Relaxed structures from a DFT study of In on Y's site in Y2O3 (Ia-3)

They can include metastable forms and reference structures, such as a clean host or a free molecule. Learned potentials proposed many of the starting structures, and made any amorphous part.

A periodic cell (InO96Y63, charge -2), relaxed in r2SCAN:
160
Lattice="-10.6087 -10.6087 0 -10.6087 0 -10.6087 0 -10.6087 -10.6087" pbc="T T T"
In -20.978 -20.976 -20.977
O -12.164 -12.017 -20.062
O -14.868 -14.416 -19.837
O -17.272 -16.935 -19.71
Y -13.611 -15.919 -18.571
Y -12.937 -10.572 -18.58
Y -15.905 -13.257 -18.224
Y -10.617 -7.955 -18.219
O -17.284 -14.869 -17.405
O -14.539 -11.651 -17.399
O -9.217 -9.561 -17.382
O -16.935 -19.711 -17.271
O -14.869 -17.406 -17.284
O -11.651 -12.106 -17.252
O -14.416 -14.534 -16.955
O -19.711 -17.272 -16.934
O -12.081 -9.239 -16.867
Y -13.257 -18.225 -15.904
Y -15.911 -15.911 -15.91
Y -18.571 -13.611 -15.919
Y -13.256 -12.909 -15.914
Y -10.603 -10.618 -15.92
Y -7.956 -8.3 -15.914
O -14.416 -19.838 -14.866
O -17.406 -17.284 -14.868
O -12.099 -14.536 -14.872
O -9.105 -12 -14.866
O -14.435 -9.227 -14.871
O -11.651 -17.4 -14.539
O -16.955 -14.415 -14.533
O -14.873 -12.099 -14.536
O -9.558 -9.119 -14.528
O -11.655 -6.796 -14.529
O -14.534 -16.955 -14.415
O -19.838 -14.868 -14.415
O -9.227 -14.872 -14.434
O -11.984 -11.658 -14.4
O -6.687 -9.569 -14.417
Y -15.919 -18.571 -13.61
Y -10.607 -13.269 -13.61
Y -18.225 -15.905 -13.256
Y -12.909 -15.914 -13.255
Y -13.61 -10.607 -13.269
Y -8.305 -10.618 -13.267
Y -12.928 -5.3 -13.262
Y -2.965 -10.595 -13.239
Y -10.572 -18.58 -12.936
Y -15.914 -13.256 -12.908
Y -5.3 -13.263 -12.927
Y -10.617 -7.967 -12.927
O -12.016 -20.063 -12.163
O -9.239 -16.868 -12.08
O -14.537 -14.873 -12.099
O -17.253 -11.651 -12.105
O -6.7 -11.673 -12.119
O -11.991 -9.574 -12.106
O -9.238 -6.368 -12.125
O -11.658 -14.401 -11.984
O -20.062 -12.165 -12.017
O -9.574 -12.107 -11.99
O -14.867 -9.105 -11.999
O -4.321 -9.142 -12.004
O -6.356 -6.798 -11.993
O -11.661 -3.82 -11.99
O -12.106 -17.253 -11.651
O -17.4 -14.539 -11.65
O -6.796 -14.529 -11.654
O -14.401 -11.984 -11.658
O -3.82 -11.99 -11.661
O -9.126 -9.243 -11.658
O -12.12 -6.7 -11.673
Y -7.955 -18.219 -10.616
Y -10.618 -15.921 -10.602
Y -13.269 -13.61 -10.606
Y -18.581 -12.936 -10.571
Y -7.967 -12.927 -10.616
Y -15.921 -10.603 -10.618
Y -10.616 -10.616 -10.616
Y -5.321 -10.621 -10.623
Y -13.268 -8.305 -10.617
Y -2.677 -8.276 -10.642
Y -7.971 -7.62 -10.621
Y -10.624 -5.321 -10.621
Y -5.321 -5.303 -10.607
Y -13.24 -2.966 -10.594
O -9.119 -14.528 -9.557
O -12.107 -11.991 -9.573
O -17.383 -9.216 -9.56
O -6.839 -9.245 -9.585
O -14.418 -6.687 -9.568
O -3.863 -6.677 -9.582
O -9.125 -4.021 -9.614
O -9.561 -17.383 -9.216
O -14.872 -14.434 -9.227
O -16.867 -12.08 -9.238
O -6.367 -12.126 -9.237
O -11.659 -9.126 -9.242
O -9.586 -6.84 -9.244
O -12 -14.867 -9.104
O -9.243 -11.659 -9.126
O -14.529 -9.558 -9.118
O -4.02 -9.614 -9.124
O -6.707 -6.362 -9.127
O -12.005 -4.322 -9.142
O -1.389 -8.816 -9.026
O -9.025 -1.391 -8.812
Y -10.618 -13.268 -8.304
Y -15.915 -7.956 -8.299
Y -5.321 -7.976 -8.323
Y -10.644 -2.677 -8.275
Y -8.3 -15.915 -7.955
Y -18.219 -10.617 -7.954
Y -12.927 -10.617 -7.966
Y -7.62 -10.621 -7.97
Y -8.324 -5.321 -7.975
Y -3.002 -5.335 -7.965
Y -10.621 -7.971 -7.619
Y -5.3 -2.65 -7.613
O -14.529 -11.655 -6.795
O -9.245 -9.586 -6.839
O -11.993 -6.356 -6.798
O -1.381 -6.327 -6.768
O -6.694 -4.271 -6.819
O -9.569 -14.418 -6.687
O -11.673 -12.12 -6.699
O -6.363 -9.128 -6.706
O -4.272 -6.82 -6.693
O -9.583 -3.864 -6.676
O -6.799 -11.993 -6.355
O -12.126 -9.238 -6.367
O -9.128 -6.707 -6.362
O -3.815 -3.945 -6.349
O -6.768 -1.381 -6.326
Y -13.263 -12.928 -5.3
Y -10.621 -10.623 -5.32
Y -5.303 -10.608 -5.32
Y -7.976 -8.324 -5.32
Y -2.65 -7.614 -5.299
Y -10.608 -5.321 -5.303
Y -5.319 -5.319 -5.318
Y -0.003 -5.298 -5.294
Y -7.966 -3.001 -5.335
Y -5.295 -0.002 -5.297
O -9.142 -12.005 -4.321
O -6.82 -6.693 -4.271
O -1.5 -3.931 -4.257
O -9.615 -9.125 -4.019
O -6.677 -9.583 -3.863
O -6.35 -3.815 -3.944
O -4.258 -1.5 -3.93
O -11.99 -11.661 -3.819
O -3.945 -6.35 -3.814
Y -10.595 -13.24 -2.965
Y -5.336 -7.966 -3.001
Y -8.276 -10.644 -2.676
Y -7.614 -5.3 -2.649
O -3.931 -4.258 -1.499
O -8.815 -9.026 -1.389
O -6.327 -6.768 -1.38
Y -5.298 -5.295 -0.002

A periodic cell (InO96Y63, charge -1, atomic moments summing to 0.7 μB), relaxed in r2SCAN:
160
Lattice="-10.6087 -10.6087 0 -10.6087 0 -10.6087 0 -10.6087 -10.6087" pbc="T T T"
O -12.169 -12.028 -20.098
O -14.876 -14.427 -19.836
O -17.283 -16.95 -19.716
Y -13.605 -15.918 -18.569
Y -12.917 -10.598 -18.57
Y -15.907 -13.258 -18.219
Y -10.613 -7.96 -18.226
O -17.286 -14.87 -17.404
O -14.539 -11.649 -17.394
O -9.225 -9.56 -17.396
O -16.951 -19.716 -17.283
O -14.871 -17.404 -17.286
O -11.645 -12.1 -17.264
O -19.716 -17.283 -16.95
O -14.413 -14.533 -16.955
O -12.093 -9.228 -16.924
Y -13.259 -18.219 -15.907
Y -15.907 -15.907 -15.907
Y -18.568 -13.605 -15.918
Y -13.258 -12.909 -15.909
Y -10.604 -10.606 -15.913
Y -7.957 -8.299 -15.912
O -14.428 -19.836 -14.876
O -17.404 -17.286 -14.871
O -12.097 -14.529 -14.869
O -9.11 -11.989 -14.865
O -14.421 -9.231 -14.867
O -11.65 -17.394 -14.539
O -16.955 -14.413 -14.533
O -14.869 -12.097 -14.53
O -9.561 -9.113 -14.527
O -11.649 -6.798 -14.531
O -14.533 -16.955 -14.413
O -19.836 -14.876 -14.427
O -9.231 -14.867 -14.421
O -11.983 -11.649 -14.409
O -6.687 -9.568 -14.419
Y -15.918 -18.568 -13.605
Y -10.607 -13.26 -13.604
Y -18.219 -15.907 -13.259
Y -12.91 -15.909 -13.258
Y -13.604 -10.607 -13.26
Y -8.302 -10.609 -13.26
Y -2.992 -10.604 -13.257
Y -12.919 -5.304 -13.26
Y -10.598 -18.57 -12.917
Y -15.909 -13.258 -12.909
Y -5.305 -13.26 -12.919
Y -10.608 -7.957 -12.916
O -12.028 -20.097 -12.17
O -9.228 -16.924 -12.092
O -14.53 -14.869 -12.097
O -6.69 -11.656 -12.104
O -17.265 -11.645 -12.1
O -11.985 -9.567 -12.101
O -9.228 -6.353 -12.107
O -11.649 -14.408 -11.983
O -20.098 -12.169 -12.028
O -9.568 -12.101 -11.985
O -14.865 -9.11 -11.989
O -4.293 -9.125 -11.989
O -6.35 -6.796 -11.987
O -11.657 -3.821 -11.992
O -3.822 -11.992 -11.657
O -12.104 -6.69 -11.657
O -12.1 -17.264 -11.645
O -17.394 -14.539 -11.649
O -6.798 -14.531 -11.649
O -14.409 -11.983 -11.649
O -9.117 -9.233 -11.65
Y -7.961 -18.226 -10.613
Y -10.606 -15.912 -10.604
Y -13.26 -13.603 -10.607
Y -18.57 -12.917 -10.598
Y -7.957 -12.915 -10.608
Y -15.913 -10.604 -10.606
Y -10.609 -10.608 -10.609
Y -5.305 -10.613 -10.611
Y -13.26 -8.302 -10.609
Y -2.647 -8.3 -10.619
Y -7.958 -7.614 -10.61
Y -10.611 -5.305 -10.614
Y -5.304 -5.304 -10.609
Y -13.257 -2.992 -10.604
O -9.114 -14.527 -9.561
O -12.101 -11.984 -9.567
O -17.396 -9.225 -9.56
O -6.809 -9.234 -9.569
O -14.419 -6.687 -9.568
O -3.823 -6.678 -9.568
O -9.118 -3.953 -9.573
O -9.56 -17.396 -9.225
O -14.868 -14.421 -9.231
O -16.925 -12.092 -9.228
O -6.353 -12.107 -9.228
O -11.65 -9.116 -9.233
O -1.119 -9.049 -9.19
O -9.568 -6.809 -9.235
O -11.989 -14.864 -9.11
O -9.233 -11.65 -9.117
O -14.527 -9.561 -9.113
O -3.953 -9.572 -9.117
O -6.688 -6.348 -9.12
O -11.99 -4.293 -9.125
O -9.19 -1.119 -9.049
Y -10.609 -13.26 -8.302
Y -15.913 -7.957 -8.299
Y -5.308 -7.959 -8.308
Y -10.619 -2.647 -8.3
Y -8.299 -15.912 -7.957
Y -18.226 -10.613 -7.96
Y -12.916 -10.608 -7.957
Y -7.614 -10.61 -7.958
Y -8.308 -5.308 -7.96
Y -2.998 -5.31 -7.959
Y -10.61 -7.957 -7.614
Y -5.3 -2.649 -7.613
O -14.531 -11.649 -6.798
O -9.235 -9.568 -6.809
O -11.987 -6.35 -6.796
O -1.381 -6.341 -6.791
O -6.685 -4.262 -6.804
O -9.568 -14.419 -6.686
O -11.657 -12.104 -6.69
O -6.348 -9.12 -6.688
O -4.262 -6.804 -6.685
O -9.568 -3.823 -6.678
O -6.796 -11.986 -6.35
O -12.107 -9.228 -6.353
O -9.12 -6.688 -6.348
O -3.814 -3.931 -6.347
O -6.79 -1.381 -6.341
Y -13.261 -12.918 -5.305
Y -10.614 -10.611 -5.305
Y -5.304 -10.609 -5.304
Y -7.96 -8.307 -5.308
Y -2.649 -7.612 -5.3
Y -10.609 -5.304 -5.304
Y -5.31 -5.31 -5.31
Y 0 -5.304 -5.304
Y -7.959 -2.998 -5.311
Y -5.304 0 -5.304
O -9.125 -11.989 -4.293
O -6.805 -6.684 -4.262
O -1.502 -3.934 -4.267
O -9.573 -9.117 -3.953
O -6.347 -3.813 -3.931
O -4.267 -1.501 -3.935
O -11.992 -11.657 -3.821
O -6.679 -9.568 -3.824
O -3.932 -6.347 -3.814
Y -10.605 -13.257 -2.992
Y -5.311 -7.959 -2.998
Y -8.3 -10.619 -2.647
Y -7.613 -5.3 -2.649
O -3.935 -4.267 -1.502
O -6.341 -6.79 -1.381
O -9.05 -9.19 -1.118
Y -5.304 -5.304 0
In -0.001 -0.001 -0.001

A periodic cell (InO48Y31, charge +2), relaxed in HSE06:
80
Lattice="0 0 -10.6087 0 10.6087 0 10.6087 0 0" pbc="T T T"
Y 2.641 3 -10.6
Y 2.914 8.128 -10.542
O 1.304 9.552 -9.715
O 3.824 1.387 -9.571
O 6.797 3.934 -9.563
O 9.136 9.327 -9.606
O 1.524 6.687 -9.53
O 9.519 1.568 -9.228
O 1.045 3.822 -9.225
O 6.333 6.809 -9.243
O 4.267 9.133 -9.171
O 6.678 1.056 -9.132
O 3.926 4.266 -9.134
O 9.231 6.399 -9.123
Y 10.577 7.93 -8.37
Y 5.314 2.676 -8.314
Y 7.609 5.313 -7.957
Y 8.294 0.02 -7.942
Y 3.09 0.069 -7.932
Y 2.314 5.298 -7.942
Y 0.006 2.659 -7.607
Y 5.315 7.94 -7.577
O 1.379 0.952 -6.859
O 9.231 4.257 -6.817
O 3.914 6.361 -6.775
O 6.688 9.57 -6.794
O 4.254 1.47 -6.703
O 6.352 3.818 -6.698
O 1.033 6.825 -6.697
O 9.596 9.122 -6.722
O 1.488 3.895 -6.352
O 6.804 6.685 -6.352
O 9.152 1.365 -6.33
O 3.784 9.246 -6.33
Y 2.651 2.298 -5.303
Y 7.956 2.995 -5.32
Y 0.004 5.287 -5.34
Y 5.306 5.296 -5.312
Y 2.645 7.614 -5.277
Y 7.959 8.314 -5.34
Y 0.011 10.596 -5.281
Y 5.311 10.595 -5.293
O 6.785 1.371 -4.275
O 3.817 3.896 -4.286
O 9.134 6.691 -4.274
O 1.493 9.211 -4.006
O 1.068 1.49 -3.925
O 9.56 3.82 -3.946
O 4.247 6.774 -3.938
O 6.354 9.109 -3.95
O 3.912 1.031 -3.79
O 6.69 4.257 -3.818
O 1.36 6.325 -3.827
O 9.23 9.537 -3.822
Y 10.523 7.857 -3.063
Y 5.312 2.655 -3.014
Y 3.003 5.257 -2.685
Y 8.298 5.29 -2.664
Y 7.59 10.597 -2.677
Y 2.358 0.079 -2.594
Y 5.331 7.93 -2.352
Y 10.6 2.688 -2.33
O 9.182 1.071 -1.532
O 1.377 4.254 -1.492
O 6.717 6.357 -1.498
O 3.901 9.494 -1.474
O 6.333 1.484 -1.392
O 4.253 3.781 -1.392
O 9.594 6.82 -1.381
O 9.114 3.939 -1.055
O 3.877 6.609 -1.097
O 6.777 9.232 -1.067
O 1.378 1.364 -0.998
O 1.063 9.176 -0.563
Y 5.319 0.014 -0.012
In 10.366 0.258 -0.011
Y 7.896 2.347 -0.019
Y 0.012 5.293 -0.004
Y 5.339 5.266 -0.026
Y 7.945 7.643 -0.02

A periodic cell (InO48Y31), relaxed in HSE06:
80
Lattice="0 0 -10.6087 0 10.6087 0 10.6087 0 0" pbc="T T T"
Y 7.97 2.282 -10.606
Y 2.644 2.992 -10.593
O 3.83 1.385 -9.565
O 6.805 3.92 -9.567
O 1.491 6.7 -9.567
O 9.146 9.249 -9.619
O 9.612 1.463 -9.25
O 1.043 3.831 -9.226
O 6.35 6.8 -9.238
O 4.24 9.12 -9.231
O 6.698 1.043 -9.12
O 3.927 4.264 -9.118
O 9.228 6.362 -9.126
O 1.359 9.613 -9.149
Y 5.31 2.656 -8.304
Y 0.003 7.97 -8.33
Y 2.992 0.017 -7.967
Y 2.306 5.309 -7.955
Y 7.611 5.312 -7.961
Y 8.323 10.598 -7.976
Y 0.017 2.644 -7.618
Y 5.301 7.96 -7.616
O 1.385 1.044 -6.781
O 9.232 4.255 -6.805
O 3.921 6.356 -6.795
O 6.686 9.568 -6.806
O 4.262 1.494 -6.683
O 6.355 3.817 -6.688
O 1.043 6.806 -6.692
O 9.568 9.12 -6.702
O 9.121 1.379 -6.37
O 6.788 6.685 -6.354
O 3.806 9.234 -6.356
O 1.493 3.928 -6.348
Y 10.606 0.002 -5.305
Y 2.653 2.307 -5.3
Y 7.959 2.993 -5.311
Y 5.3 5.302 -5.309
Y 10.607 5.306 -5.307
Y 2.648 7.613 -5.3
Y 7.954 8.303 -5.319
Y 5.303 10.607 -5.304
O 6.8 1.374 -4.26
O 3.817 3.922 -4.257
O 9.11 6.682 -4.263
O 1.484 9.23 -4.248
O 1.042 1.491 -3.912
O 9.565 3.804 -3.924
O 4.254 6.789 -3.926
O 6.347 9.11 -3.929
O 3.919 1.045 -3.805
O 6.686 4.257 -3.823
O 1.374 6.352 -3.81
O 9.221 9.56 -3.832
Y 5.312 2.65 -2.998
Y 10.594 7.962 -2.995
Y 2.994 5.298 -2.652
Y 8.303 5.293 -2.655
Y 2.281 0.007 -2.64
Y 7.615 10.596 -2.649
Y 10.598 2.637 -2.286
Y 5.292 7.954 -2.308
O 9.247 0.993 -1.464
O 1.378 4.242 -1.488
O 6.681 6.348 -1.5
O 3.908 9.568 -1.492
O 6.361 1.484 -1.38
O 4.253 3.804 -1.378
O 9.559 6.781 -1.389
O 0.992 9.147 -1.363
O 6.778 9.222 -1.052
O 1.461 1.361 -0.996
O 9.12 3.909 -1.042
O 3.802 6.686 -1.045
In -0.001 0 -0.002
Y 0 5.307 -0.004
Y 5.306 5.302 -0.006
Y 7.962 7.616 -0.016
Y 2.635 8.325 -0.014
Y 5.304 10.605 0

A periodic cell (InO48Y31, charge -1, net moment 1 μB), relaxed in HSE06:
80
Lattice="0 0 -10.6087 0 10.6087 0 10.6087 0 0" pbc="T T T"
Y 7.962 7.615 -10.603
Y 2.644 8.304 -10.599
O 3.811 1.381 -9.564
O 6.785 3.923 -9.571
O 1.49 6.665 -9.569
O 9.041 9.184 -9.482
O 9.478 1.566 -9.188
O 1.046 3.812 -9.23
O 6.345 6.786 -9.229
O 4.287 9.121 -9.226
O 6.664 1.042 -9.12
O 3.925 4.264 -9.119
O 9.223 6.319 -9.125
O 1.423 9.48 -9.045
Y 5.298 2.649 -8.312
Y 10.594 7.963 -8.306
Y 8.303 0.012 -7.966
Y 2.298 5.299 -7.962
Y 7.606 5.295 -7.963
Y 2.991 10.602 -7.966
Y 10.601 2.644 -7.619
Y 5.314 7.961 -7.61
O 1.38 1.046 -6.799
O 9.225 4.261 -6.789
O 3.926 6.347 -6.802
O 6.684 9.569 -6.788
O 4.263 1.491 -6.685
O 6.346 3.809 -6.684
O 1.039 6.786 -6.688
O 9.566 9.118 -6.668
O 9.12 1.385 -6.323
O 1.49 3.926 -6.347
O 6.797 6.681 -6.349
O 3.82 9.225 -6.35
Y 10.606 0 -5.306
Y 2.648 2.299 -5.313
Y 7.96 3.001 -5.295
Y 5.302 5.303 -5.308
Y 10.607 5.306 -5.307
Y 2.647 7.607 -5.315
Y 7.96 8.309 -5.304
Y 5.302 10.607 -5.305
O 6.785 1.382 -4.265
O 3.808 3.926 -4.263
O 9.114 6.683 -4.265
O 1.485 9.224 -4.292
O 1.041 1.491 -3.947
O 9.569 3.823 -3.926
O 4.262 6.798 -3.93
O 6.345 9.114 -3.928
O 3.922 1.04 -3.825
O 6.68 4.263 -3.813
O 1.381 6.346 -3.825
O 9.225 9.56 -3.814
Y 5.295 2.648 -3.004
Y 0.007 7.963 -2.996
Y 7.614 0.007 -2.648
Y 3.001 5.315 -2.65
Y 8.308 5.307 -2.65
Y 2.304 10.594 -2.648
Y 0.011 2.644 -2.308
Y 5.305 7.96 -2.302
O 9.184 1.128 -1.568
O 1.384 4.287 -1.49
O 6.682 6.346 -1.496
O 3.942 9.568 -1.492
O 6.318 1.486 -1.387
O 4.26 3.821 -1.386
O 9.56 6.797 -1.385
O 1.127 9.042 -1.426
O 1.565 1.424 -1.131
O 6.795 9.226 -1.05
O 9.118 3.943 -1.043
O 3.822 6.685 -1.041
Y 5.304 -0.001 -0.002
In 10.607 -0.001 -0.003
Y 7.961 2.305 -0.017
Y 2.644 2.992 -0.008
Y 0 5.305 -0.003
Y 5.304 5.303 -0.004

A periodic cell (InO48Y31, charge -2), relaxed in HSE06:
80
Lattice="0 0 -10.6087 0 10.6087 0 10.6087 0 0" pbc="T T T"
Y 5.305 5.323 -10.603
Y 10.599 5.293 -10.605
Y 7.972 7.635 -10.579
Y 2.64 8.277 -10.572
In 0.198 0.202 -10.41
O 3.797 1.385 -9.562
O 6.753 3.936 -9.571
O 1.487 6.608 -9.587
O 9.014 9.168 -9.413
O 1.047 3.797 -9.224
O 6.353 6.786 -9.214
O 4.337 9.123 -9.232
O 6.608 1.023 -9.122
O 3.932 4.271 -9.112
O 9.215 6.296 -9.121
O 9.242 1.777 -9.037
O 1.573 9.24 -8.83
Y 5.293 2.64 -8.311
Y 10.578 7.941 -8.266
Y 8.277 0.037 -7.968
Y 2.297 5.293 -7.968
Y 7.611 5.28 -7.963
Y 3.005 10.587 -7.951
Y 10.586 2.657 -7.604
Y 5.329 7.972 -7.606
O 1.385 1.048 -6.811
O 9.224 4.284 -6.755
O 3.932 6.348 -6.804
O 6.692 9.572 -6.772
O 4.271 1.498 -6.676
O 6.347 3.806 -6.678
O 1.038 6.754 -6.673
O 9.559 9.11 -6.643
O 9.123 1.377 -6.271
O 1.497 3.932 -6.338
O 6.804 6.678 -6.341
O 3.854 9.224 -6.325
Y 5.322 0.006 -5.304
Y 2.64 2.298 -5.314
Y 7.97 3.004 -5.282
Y 0.005 5.305 -5.286
Y 5.304 5.305 -5.305
Y 2.646 7.61 -5.329
Y 7.971 8.309 -5.291
Y 0.004 10.599 -5.316
O 6.786 1.396 -4.255
O 3.806 3.932 -4.262
O 9.122 6.686 -4.251
O 1.488 9.215 -4.313
O 1.021 1.487 -4
O 3.936 1.038 -3.855
O 9.57 3.836 -3.917
O 4.268 6.805 -3.931
O 6.358 9.122 -3.923
O 6.677 4.268 -3.804
O 1.395 6.354 -3.823
O 9.236 9.558 -3.793
Y 5.279 2.646 -2.998
Y 0.028 7.972 -2.975
Y 2.341 10.579 -2.669
Y 7.634 0.029 -2.636
Y 3.003 5.327 -2.639
Y 8.309 5.319 -2.639
Y 0.038 2.642 -2.332
Y 5.318 7.972 -2.3
O 9.169 1.195 -1.594
O 1.376 4.339 -1.486
O 6.686 6.359 -1.487
O 3.966 9.559 -1.499
O 6.297 1.488 -1.393
O 1.776 1.571 -1.368
O 4.283 3.854 -1.385
O 9.557 6.816 -1.372
O 1.195 9.013 -1.441
O 9.109 3.966 -1.051
O 6.816 9.236 -1.051
O 3.836 6.692 -1.038
Y 5.293 0.003 -0.009
Y 7.941 2.342 -0.029
Y 2.656 3.005 -0.024

A periodic cell (InO48Y31, charge +1, net moment 1 μB), relaxed in HSE06:
80
Lattice="0 0 -10.6087 0 10.6087 0 10.6087 0 0" pbc="T T T"
Y 2.654 2.981 -10.597
Y 0.015 5.297 -10.608
In 10.565 0.074 -10.525
Y 2.713 8.287 -10.543
O 3.824 1.382 -9.564
O 6.804 3.925 -9.567
O 1.498 6.699 -9.565
O 9.143 9.271 -9.608
O 9.585 1.504 -9.229
O 1.053 3.824 -9.235
O 6.354 6.809 -9.24
O 4.259 9.122 -9.218
O 1.362 9.62 -9.178
O 6.691 1.046 -9.128
O 3.924 4.258 -9.13
O 9.236 6.373 -9.139
Y 5.311 2.66 -8.304
Y 0.004 7.974 -8.325
Y 2.991 0.022 -7.958
Y 8.312 0.006 -7.963
Y 2.316 5.309 -7.959
Y 7.618 5.314 -7.967
Y 0.015 2.657 -7.616
Y 5.309 7.955 -7.608
O 1.383 1.048 -6.785
O 9.235 4.257 -6.811
O 3.925 6.356 -6.793
O 6.687 9.572 -6.807
O 4.263 1.498 -6.686
O 6.355 3.82 -6.69
O 1.046 6.811 -6.692
O 9.57 9.128 -6.701
O 9.127 1.382 -6.358
O 1.501 3.931 -6.36
O 6.793 6.689 -6.36
O 3.801 9.238 -6.346
Y 5.319 0.004 -5.322
Y 10.601 0.017 -5.313
Y 2.664 2.33 -5.323
Y 7.959 2.998 -5.316
Y 0.004 5.287 -5.33
Y 5.309 5.305 -5.31
Y 2.663 7.604 -5.304
Y 7.94 8.313 -5.329
O 6.802 1.378 -4.258
O 3.827 3.924 -4.258
O 9.104 6.672 -4.283
O 1.493 9.231 -4.178
O 1.062 1.505 -3.924
O 9.569 3.801 -3.926
O 4.256 6.786 -3.922
O 6.34 9.119 -3.929
O 3.933 1.055 -3.812
O 6.697 4.266 -3.816
O 1.374 6.333 -3.832
O 9.218 9.563 -3.848
Y 10.555 7.913 -3.112
Y 5.327 2.667 -2.998
Y 2.361 0.07 -2.715
Y 2.995 5.291 -2.653
Y 8.299 5.29 -2.667
Y 7.615 10.595 -2.647
Y 10.591 2.633 -2.299
Y 5.296 7.948 -2.312
O 1.381 4.208 -1.493
O 6.708 6.359 -1.5
O 3.841 9.548 -1.482
O 9.25 0.997 -1.448
O 6.359 1.487 -1.384
O 4.257 3.803 -1.38
O 9.627 6.848 -1.391
O 0.863 9.049 -1.286
O 9.12 3.932 -1.051
O 6.757 9.229 -1.05
O 1.459 1.266 -1.01
O 3.818 6.68 -1.038
Y 5.304 0.014 0.001
Y 7.954 2.301 0.001
Y 5.317 5.298 -0.005
Y 7.959 7.637 -0.009

A periodic cell (InO48Y31, charge +2), relaxed in DD-RSH-CAM:
80
Lattice="0 0 -10.6087 0 10.6087 0 10.6087 0 0" pbc="T T T"
Y 2.638 3.003 -10.594
Y 2.913 8.129 -10.539
O 1.294 9.543 -9.704
O 3.834 1.39 -9.57
O 6.791 3.929 -9.561
O 9.138 9.325 -9.605
O 1.518 6.69 -9.526
O 9.523 1.558 -9.227
O 1.045 3.83 -9.224
O 6.335 6.802 -9.242
O 4.26 9.138 -9.167
O 6.685 1.063 -9.138
O 3.924 4.265 -9.142
O 9.226 6.397 -9.134
Y 10.564 7.923 -8.372
Y 5.313 2.68 -8.316
Y 7.604 5.314 -7.959
Y 8.296 0.016 -7.944
Y 3.104 0.082 -7.923
Y 2.313 5.298 -7.943
Y 0.009 2.657 -7.606
Y 5.317 7.942 -7.576
O 1.389 0.957 -6.845
O 9.228 4.25 -6.816
O 3.91 6.368 -6.771
O 6.692 9.567 -6.787
O 4.258 1.468 -6.7
O 6.358 3.825 -6.701
O 1.038 6.82 -6.704
O 9.595 9.13 -6.726
O 1.48 3.893 -6.354
O 6.795 6.689 -6.357
O 9.156 1.37 -6.338
O 3.791 9.244 -6.333
Y 2.653 2.301 -5.304
Y 7.959 2.997 -5.316
Y 0.001 5.288 -5.348
Y 5.304 5.296 -5.316
Y 2.652 7.606 -5.277
Y 7.959 8.316 -5.343
Y 0.003 10.602 -5.282
Y 5.313 10.593 -5.29
O 6.782 1.373 -4.272
O 3.822 3.896 -4.279
O 9.134 6.688 -4.278
O 1.482 9.208 -4.008
O 1.074 1.487 -3.923
O 9.559 3.825 -3.944
O 4.246 6.767 -3.934
O 6.356 9.114 -3.946
O 3.912 1.041 -3.792
O 6.692 4.256 -3.828
O 1.363 6.325 -3.839
O 9.225 9.532 -3.83
Y 10.516 7.845 -3.083
Y 5.319 2.658 -3.014
Y 3.005 5.261 -2.682
Y 8.297 5.286 -2.664
Y 7.588 10.598 -2.677
Y 2.362 0.08 -2.608
Y 10.597 2.684 -2.329
Y 5.328 7.931 -2.349
O 9.181 1.065 -1.518
O 1.379 4.248 -1.488
O 6.719 6.361 -1.495
O 3.895 9.496 -1.465
O 6.336 1.478 -1.392
O 4.246 3.785 -1.397
O 9.592 6.815 -1.393
O 9.123 3.935 -1.058
O 3.882 6.614 -1.094
O 6.772 9.227 -1.071
O 1.373 1.362 -1.007
O 1.066 9.191 -0.52
Y 5.326 0.013 -0.009
In 10.368 0.255 -0.006
Y 7.897 2.345 -0.02
Y 0.012 5.295 -0.007
Y 5.339 5.265 -0.029
Y 7.944 7.639 -0.022

A periodic cell (InO48Y31), relaxed in DD-RSH-CAM:
80
Lattice="0 0 -10.6087 0 10.6087 0 10.6087 0 0" pbc="T T T"
Y 7.971 2.278 -10.607
Y 2.643 2.993 -10.593
O 3.838 1.388 -9.562
O 6.798 3.916 -9.563
O 1.482 6.704 -9.564
O 9.156 9.248 -9.619
O 9.612 1.452 -9.249
O 1.046 3.839 -9.223
O 6.353 6.792 -9.234
O 4.236 9.128 -9.228
O 1.36 9.613 -9.159
O 6.702 1.047 -9.129
O 3.923 4.261 -9.126
O 9.224 6.366 -9.135
Y 5.309 2.656 -8.307
Y 0.002 7.972 -8.334
Y 2.993 0.017 -7.968
Y 2.303 5.309 -7.955
Y 7.609 5.312 -7.961
Y 8.327 10.598 -7.977
Y 0.017 2.643 -7.616
Y 5.301 7.96 -7.614
O 1.388 1.047 -6.773
O 9.229 4.251 -6.796
O 3.918 6.359 -6.788
O 6.69 9.565 -6.798
O 4.259 1.486 -6.687
O 6.358 3.825 -6.691
O 1.046 6.798 -6.696
O 9.565 9.129 -6.706
O 9.129 1.382 -6.374
O 1.484 3.924 -6.351
O 6.78 6.688 -6.357
O 3.814 9.23 -6.36
Y 10.605 0.003 -5.305
Y 2.653 2.304 -5.301
Y 7.959 2.995 -5.31
Y 5.3 5.302 -5.309
Y 10.607 5.306 -5.307
Y 2.649 7.611 -5.3
Y 7.954 8.306 -5.319
Y 5.303 10.607 -5.303
O 6.792 1.378 -4.256
O 3.824 3.918 -4.253
O 9.118 6.686 -4.26
O 1.475 9.227 -4.245
O 1.045 1.482 -3.907
O 9.562 3.812 -3.92
O 4.251 6.781 -3.922
O 6.351 9.118 -3.925
O 3.915 1.048 -3.813
O 6.689 4.254 -3.831
O 1.378 6.356 -3.818
O 9.218 9.557 -3.839
Y 5.312 2.65 -3
Y 10.594 7.963 -2.996
Y 2.996 5.298 -2.652
Y 8.306 5.293 -2.654
Y 2.277 0.006 -2.638
Y 7.614 10.596 -2.649
Y 10.599 2.635 -2.283
Y 5.292 7.954 -2.305
O 9.247 0.994 -1.453
O 1.382 4.238 -1.479
O 6.685 6.352 -1.492
O 3.904 9.565 -1.483
O 6.364 1.475 -1.383
O 4.25 3.812 -1.381
O 9.557 6.773 -1.392
O 0.993 9.157 -1.364
O 6.77 9.219 -1.055
O 1.451 1.361 -0.997
O 9.129 3.904 -1.044
O 3.81 6.69 -1.048
In -0.001 0.001 -0.002
Y 0 5.308 -0.004
Y 5.306 5.302 -0.006
Y 7.962 7.615 -0.016
Y 2.633 8.329 -0.013
Y 5.304 10.605 0.001
